Relaxed structures: Al3Sc2In2N7

Biaxial strain was applied to Al3Sc2In2N7 in the (001) plane. Positive strain is tensile. Indices refer to the conventional cell of the ordered crystal (I4/mmm). The atoms and the rest of the lattice relaxed, so that the only stress is the imposed one.

Al3Sc2In2N7 (I4/mmm), -1.5% biaxial strain in the (001) plane, relaxed in r2SCAN (VASP):
{"group": "I4/mmm", "cell": {"a": 3.088, "c": 30.693}, "sites": [["Al", "2b", 0, 0, 0.5], ["Al", "4e", 0, 0, 0.218], ["In", "4e", 0, 0, 0.0726], ["N", "2a", 0, 0, 0], ["N", "4e", 0, 0, 0.1522], ["N", "4e", 0, 0, 0.2806], ["N", "4e", 0, 0, 0.4301], ["Sc", "4e", 0, 0, 0.35]]}

Al3Sc2In2N7 (I4/mmm), -1.5% biaxial strain in the (001) plane, relaxed in PBEsol (VASP):
{"group": "I4/mmm", "cell": {"a": 3.077, "c": 30.646}, "sites": [["Al", "2b", 0, 0, 0.5], ["Al", "4e", 0, 0, 0.2178], ["In", "4e", 0, 0, 0.0728], ["N", "2a", 0, 0, 0], ["N", "4e", 0, 0, 0.1519], ["N", "4e", 0, 0, 0.2808], ["N", "4e", 0, 0, 0.4299], ["Sc", "4e", 0, 0, 0.3503]]}

Al3Sc2In2N7 (I4/mmm), -0.75% biaxial strain in the (001) plane, relaxed in r2SCAN (VASP):
{"group": "I4/mmm", "cell": {"a": 3.111, "c": 30.499}, "sites": [["Al", "2b", 0, 0, 0.5], ["Al", "4e", 0, 0, 0.2179], ["In", "4e", 0, 0, 0.0726], ["N", "2a", 0, 0, 0], ["N", "4e", 0, 0, 0.152], ["N", "4e", 0, 0, 0.2806], ["N", "4e", 0, 0, 0.4302], ["Sc", "4e", 0, 0, 0.3502]]}

Al3Sc2In2N7 (I4/mmm), -0.75% biaxial strain in the (001) plane, relaxed in PBEsol (VASP):
{"group": "I4/mmm", "cell": {"a": 3.101, "c": 30.455}, "sites": [["Al", "2b", 0, 0, 0.5], ["Al", "4e", 0, 0, 0.2177], ["In", "4e", 0, 0, 0.0728], ["N", "2a", 0, 0, 0], ["N", "4e", 0, 0, 0.1517], ["N", "4e", 0, 0, 0.2809], ["N", "4e", 0, 0, 0.43], ["Sc", "4e", 0, 0, 0.3504]]}

Al3Sc2In2N7 (I4/mmm), +0.75% biaxial strain in the (001) plane, relaxed in r2SCAN (VASP):
{"group": "I4/mmm", "cell": {"a": 3.158, "c": 30.137}, "sites": [["Al", "2b", 0, 0, 0.5], ["Al", "4e", 0, 0, 0.2176], ["In", "4e", 0, 0, 0.0727], ["N", "2a", 0, 0, 0], ["N", "4e", 0, 0, 0.1518], ["N", "4e", 0, 0, 0.2807], ["N", "4e", 0, 0, 0.4303], ["Sc", "4e", 0, 0, 0.3506]]}

Al3Sc2In2N7 (I4/mmm), +0.75% biaxial strain in the (001) plane, relaxed in PBEsol (VASP):
{"group": "I4/mmm", "cell": {"a": 3.147, "c": 30.097}, "sites": [["Al", "2b", 0, 0, 0.5], ["Al", "4e", 0, 0, 0.2174], ["In", "4e", 0, 0, 0.0729], ["N", "2a", 0, 0, 0], ["N", "4e", 0, 0, 0.1515], ["N", "4e", 0, 0, 0.2809], ["N", "4e", 0, 0, 0.4301], ["Sc", "4e", 0, 0, 0.3508]]}

Al3Sc2In2N7 (I4/mmm), +1.5% biaxial strain in the (001) plane, relaxed in r2SCAN (VASP):
{"group": "I4/mmm", "cell": {"a": 3.182, "c": 29.967}, "sites": [["Al", "2b", 0, 0, 0.5], ["Al", "4e", 0, 0, 0.2175], ["In", "4e", 0, 0, 0.0727], ["N", "2a", 0, 0, 0], ["N", "4e", 0, 0, 0.1517], ["N", "4e", 0, 0, 0.2807], ["N", "4e", 0, 0, 0.4303], ["Sc", "4e", 0, 0, 0.3507]]}

Al3Sc2In2N7 (I4/mmm), +1.5% biaxial strain in the (001) plane, relaxed in PBEsol (VASP):
{"group": "I4/mmm", "cell": {"a": 3.171, "c": 29.931}, "sites": [["Al", "2b", 0, 0, 0.5], ["Al", "4e", 0, 0, 0.2173], ["In", "4e", 0, 0, 0.0729], ["N", "2a", 0, 0, 0], ["N", "4e", 0, 0, 0.1514], ["N", "4e", 0, 0, 0.2809], ["N", "4e", 0, 0, 0.4301], ["Sc", "4e", 0, 0, 0.351]]}

Al3Sc2In2N7 (I4/mmm), +1.5% biaxial strain in the (001) plane, other dimensions held, relaxed in r2SCAN (VASP):
{"group": "I4/mmm", "cell": {"a": 3.182, "c": 30.313}, "sites": [["Al", "2b", 0, 0, 0.5], ["Al", "4e", 0, 0, 0.2177], ["In", "4e", 0, 0, 0.0725], ["N", "2a", 0, 0, 0], ["N", "4e", 0, 0, 0.152], ["N", "4e", 0, 0, 0.2806], ["N", "4e", 0, 0, 0.4303], ["Sc", "4e", 0, 0, 0.3502]]}

Al3Sc2In2N7 (I4/mmm), +1.5% biaxial strain in the (001) plane, other dimensions held, relaxed in PBEsol (VASP):
{"group": "I4/mmm", "cell": {"a": 3.171, "c": 30.272}, "sites": [["Al", "2b", 0, 0, 0.5], ["Al", "4e", 0, 0, 0.2175], ["In", "4e", 0, 0, 0.0728], ["N", "2a", 0, 0, 0], ["N", "4e", 0, 0, 0.1517], ["N", "4e", 0, 0, 0.2808], ["N", "4e", 0, 0, 0.4301], ["Sc", "4e", 0, 0, 0.3505]]}
